Li5Y3 (Amm2)

This crystal was derived from Eu (P63/mmc) by replacing Eu by Li, then replacing 37.5% of the Li by Y in an ordered pattern.

Our DFT code relaxed the cell in PBEsol, with our DFT code's soft PAW datasets, plane waves to 420 eV, Gaussian smearing of 0.1 eV. A copy was also relaxed with the machine-learned potential PET-OMat-S.

Computing times, on virtual CPUs of a shared AMD EPYC server
Method | k-points | One run
PBEsol (our DFT code) | 7×7×7 | 39 s on 1 CPU
r2SCAN (our DFT code) | 7×7×7 | 38 s on 1 CPU
r2SCAN-L (VASP) | 7×7×7 | not given
HSE06 (our DFT code) | 6×6×6 | 68 s on 4 CPUs
HSE03 (our DFT code) | 6×6×6 | 63 s on 4 CPUs
PET-OMat-S | n/a | under 1 s on 1 CPU
One run is the wall time to compute the 8-atom cell from scratch, at fixed geometry with those k-points, plus any analysis of its bands, orbitals and charges, which differs between methods.

A machine-learned potential finds that this structure, once disturbed, distorts and gains at least 15 meV per atom. The density of states is a broadened average over interpolated bands, and can be 20% or more from the value at the Fermi level itself.

The crystal is orthorhombic (Amm2). Its primitive cell in fractional coordinates:
a, b, c = 5.154, 6.355, 7.166 Å; α, β, γ = 55.69°, 90°, 90°
Y 0.75 0.751 0.1245
Y 0.25 0.2143 0.8929
Y 0.25 0.2961 0.352
Li 0.75 0.739 0.6305
Li 0.75 0.244 0.1332
Li 0.75 0.244 0.6228
Li 0.25 0.7559 0.8389
Li 0.25 0.7559 0.4052

Formation energy (eV/atom): PBEsol gives 0.182, PET-OMat-S gives 0.162
Volume per atom (Å³): PBEsol gives 24.23, PET-OMat-S gives 24.89
Bulk modulus (GPa): PBEsol gives 25, PET-OMat-S gives 24
Density of states within 0.4 eV of E_F (states/eV per atom): PBEsol gives 1.06
Shear modulus (GPa): PBEsol gives 14, PET-OMat-S gives 11
Debye temperature from elasticity (K): PBEsol gives 266, PET-OMat-S gives 242

It has no band gap in PBEsol, and the states at the Fermi level are mainly Y d.

At 0 K, PBEsol finds no imaginary vibration at the zone centre, though PET-OMat-S finds it unstable, with imaginary vibration in a supercell of 64 atoms (down to 49i cm⁻¹). r2SCAN in our DFT code and the hybrid HSE06 in our DFT code relax the crystal into a higher symmetry, or very nearly so. In PBEsol it is unstable against its elements.